Trigonal Cu3AsSeS3 from first principles

This crystal was derived from Cu3AsS4 (P-43m) by replacing 25% of the S by Se in an ordered pattern.

r2SCAN: meta-GGA DFT (our DFT code), gave the structure
HSE06: hybrid DFT (our DFT code), relaxed for itself
PBEsol: plane-wave DFT (our DFT code), relaxed for itself

Computing times, on virtual CPUs of a shared AMD EPYC server
Method | k-points | One run
r2SCAN (our DFT code) | 7×7×7 | 82 s on 1 CPU
PBEsol (our DFT code) | 7×7×7 | 61 s on 1 CPU
r2SCAN+D4 (our DFT code) | 7×7×7 | 48 s on 1 CPU
r2SCAN-L (VASP) | 7×7×7 | not given
HSE06 (our DFT code) | 6×6×6 | 96 s on 6 CPUs
HSE12 (our DFT code) | 6×6×6 | 97 s on 6 CPUs
One run is the wall time to compute the 8-atom cell from scratch, at fixed geometry with those k-points, plus any analysis of its bands, orbitals and charges, which differs between methods.

The formation energy's elemental references include the S8 molecule. HSE06 tends to make a metal's bands too wide and its moments too large, so a GGA is often nearer to measurement. The density of states is a broadened average over interpolated bands, and can be 20% or more from the value at the Fermi level itself.

Property | Method and value
Formation energy (eV/atom) | r2SCAN gives −0.260, HSE06 gives −0.259, PBEsol gives −0.208
Volume per atom (Å³) | r2SCAN gives 18.96, HSE06 gives 19.16, PBEsol gives 18.59
Bulk modulus (GPa) | PBEsol gives 81
Density of states within 0.4 eV of E_F (states/eV per atom) | r2SCAN gives 0.38, HSE06 gives 0.19, PBEsol gives 0.42
Shear modulus (GPa) | PBEsol gives 25
Debye temperature from elasticity (K) | PBEsol gives 285

It has no band gap in r2SCAN, and the states at the Fermi level are mainly Cu d and S p. It has none in HSE06 either.

At 0 K, r2SCAN finds no imaginary vibration at the zone centre. Its r2SCAN energy of mixing from Cu3AsS4 and Cu3AsSe4 in the P-43m structure is +6 meV/atom.

The crystal is trigonal (R3m). Its primitive cell in extended XYZ format, in Å:
8
Lattice="5.3336 0.0225 0.0225 0.0225 5.3336 0.0225 0.0225 0.0225 5.3336" pbc="T T T"
Se 1.39 1.39 1.39
S 1.352 3.992 3.992
S 3.992 3.992 1.352
S 3.992 1.352 3.992
Cu 5.277 2.762 2.762
Cu 2.762 5.277 2.762
Cu 2.762 2.762 5.277
As 5.367 5.367 5.367